Relaxed structures: Pb2FeTaO6

Biaxial strain was applied to Pb2FeTaO6 in the (100) plane. Positive strain is tensile. Indices refer to the conventional cell of the ordered crystal (P4/mmm). The atoms and the rest of the lattice relaxed, so that the only stress is the imposed one.

Pb2FeTaO6 (P4/mmm), -2% biaxial strain in the (100) plane, spin-polarized, relaxed in PBE (VASP):
{"group": "Pmmm", "cell": {"a": 3.908, "b": 4.043, "c": 8.082}, "sites": [["Fe", "1a", 0, 0, 0], ["O", "1b", 0.5, 0, 0], ["O", "1d", 0.5, 0, 0.5], ["O", "1e", 0, 0.5, 0], ["O", "1g", 0, 0.5, 0.5], ["O", "2q", 0, 0, 0.2548], ["Pb", "2t", 0.5, 0.5, 0.2178], ["Ta", "1c", 0, 0, 0.5]]}

Pb2FeTaO6 (P4/mmm), -1% biaxial strain in the (100) plane, spin-polarized, relaxed in PBE (VASP):
{"group": "Pmmm", "cell": {"a": 3.948, "b": 4.014, "c": 8.165}, "sites": [["Fe", "1a", 0, 0, 0], ["O", "1b", 0.5, 0, 0], ["O", "1d", 0.5, 0, 0.5], ["O", "1e", 0, 0.5, 0], ["O", "1g", 0, 0.5, 0.5], ["O", "2q", 0, 0, 0.2563], ["Pb", "2t", 0.5, 0.5, 0.2176], ["Ta", "1c", 0, 0, 0.5]]}

Pb2FeTaO6 (P4/mmm), +1% biaxial strain in the (100) plane, spin-polarized, relaxed in PBE (VASP):
{"group": "Pmmm", "cell": {"a": 3.963, "b": 4.027, "c": 8.33}, "sites": [["Fe", "1a", 0, 0, 0], ["O", "1b", 0.5, 0, 0], ["O", "1d", 0.5, 0, 0.5], ["O", "1e", 0, 0.5, 0], ["O", "1g", 0, 0.5, 0.5], ["O", "2q", 0, 0, 0.259], ["Pb", "2t", 0.5, 0.5, 0.2172], ["Ta", "1c", 0, 0, 0.5]]}

Pb2FeTaO6 (P4/mmm), +2% biaxial strain in the (100) plane, spin-polarized, relaxed in PBE (VASP):
{"group": "Pmmm", "cell": {"a": 3.94, "b": 4.067, "c": 8.412}, "sites": [["Fe", "1a", 0, 0, 0], ["O", "1b", 0.5, 0, 0], ["O", "1d", 0.5, 0, 0.5], ["O", "1e", 0, 0.5, 0], ["O", "1g", 0, 0.5, 0.5], ["O", "2q", 0, 0, 0.2605], ["Pb", "2t", 0.5, 0.5, 0.2171], ["Ta", "1c", 0, 0, 0.5]]}

Pb2FeTaO6 (P4/mmm), +2% biaxial strain in the (100) plane, other dimensions held, spin-polarized, relaxed in PBE (VASP):
{"group": "Pmmm", "cell": {"a": 3.988, "b": 4.067, "c": 8.412}, "sites": [["Fe", "1a", 0, 0, 0], ["O", "1b", 0.5, 0, 0], ["O", "1d", 0.5, 0, 0.5], ["O", "1e", 0, 0.5, 0], ["O", "1g", 0, 0.5, 0.5], ["O", "2q", 0, 0, 0.2606], ["Pb", "2t", 0.5, 0.5, 0.2169], ["Ta", "1c", 0, 0, 0.5]]}
